In3Ga3SeTe5 (Cm)

The starting structure is that of GaTe (C2/m), with 1/6 of the Te replaced by Se and 1/2 of the Ga replaced by In in one ordered arrangement.

We optimised the atoms and lattice with plane-wave HSE06+D3 in VASP, keeping the symmetry. For comparison we relaxed it with r2SCAN+D3(BJ) (our DFT code) and the machine-learned potential PET-OMAD-S+D3(BJ).

Computing times, on virtual CPUs of a shared AMD EPYC server
Method | k-points | One run
HSE06+D3 (VASP) | 3×3×2 | not given
r2SCAN+D3(BJ) (our DFT code) | 6×6×3 | 2.3 min on 2 CPUs
mBEEF (VASP) | 6×6×3 | not given
r2SCAN+D4 (our DFT code) | 6×6×3 | 1.8 min on 1 CPU
HISS (our DFT code) | 4×4×2 | 88 s on 4 CPUs
PET-OMAD-S+D3(BJ) | n/a | under 1 s on 1 CPU
One run is the wall time to compute the 12-atom cell from scratch, at fixed geometry with those k-points, plus any analysis of its bands, orbitals and charges, which differs between methods. Semilocal runs correct the energies, forces and stresses of HSE06+D3 (VASP) and HISS (our DFT code) for a coarse k-mesh, and a single run's time leaves them out.

Spin-orbit coupling is left out of the properties listed below, though the crystal holds Te. HSE06+D3 (VASP): In tests on layered crystals, this functional mostly had a layer's own lattice within 1%, but put the layers 2 to 3% too far apart. The HSE06+D3 k-mesh is coarse, which can put its gap about 0.1 eV off.

The crystal is monoclinic (Cm). Its primitive cell in extended XYZ format, in Å:
12
Lattice="0 -4.1445 0 -9.0732 2.0723 -0.2171 2.842 0 -10.289" pbc="T T T"
Ga -1.202 0 -4.424
Ga -4.925 -2.072 -6.047
Ga -5.318 0 -9.52
Se -5.248 -2.072 -3.631
In -3.585 0 -3.335
In -2.632 -2.072 -7.28
In -1.008 -2.072 -0.803
Te -2.925 0 -0.578
Te -3.652 -2.072 -9.935
Te -0.744 0 -7.037
Te 0.182 -2.072 -3.428
Te -6.331 0 -7.019

Property | HSE06+D3 | r2SCAN+D3(BJ) | PET-OMAD-S+D3(BJ)
Band gap (eV) | 1.48 | 1.11 | n/a
Formation energy (eV/atom) | n/a | −0.455 | −0.268
Volume per atom (Å³) | 32.46 | 32.07 | 28.86
Bulk modulus (GPa) | n/a | n/a | 28
Harmonic-mean electron mass (m_e) | n/a | 0.215 | n/a

In HSE06+D3 the gap is direct. rVV10 in our DFT code disagrees on the band gap, giving 0.24 eV. Local-orbital LDA in the program SIESTA disagrees on the band gap, giving 0.74 eV.

At 0 K, rVV10 in our DFT code finds no imaginary vibration at the zone centre.